Relaxed structures: TiMo

The crystal structure of TiMo was changed from Cmme to Cmmm, CuPt type or CsCl type. The composition was held, and the atoms and the lattice relaxed within each structure's symmetry.

TiMo (R-3m), unstable to distortion according to a learned potential, relaxed in LDA (Quantum ESPRESSO):
{"group": "R-3m", "cell": {"a": 2.982, "c": 11.89}, "sites": [["Mo", "3b", 0, 0, 0.5], ["Ti", "3a", 0, 0, 0]]}

TiMo (Pm-3m), relaxed in LDA (Quantum ESPRESSO):
{"group": "Pm-3m", "cell": {"a": 3.098}, "sites": [["Mo", "1b", 0.5, 0.5, 0.5], ["Ti", "1a", 0, 0, 0]]}
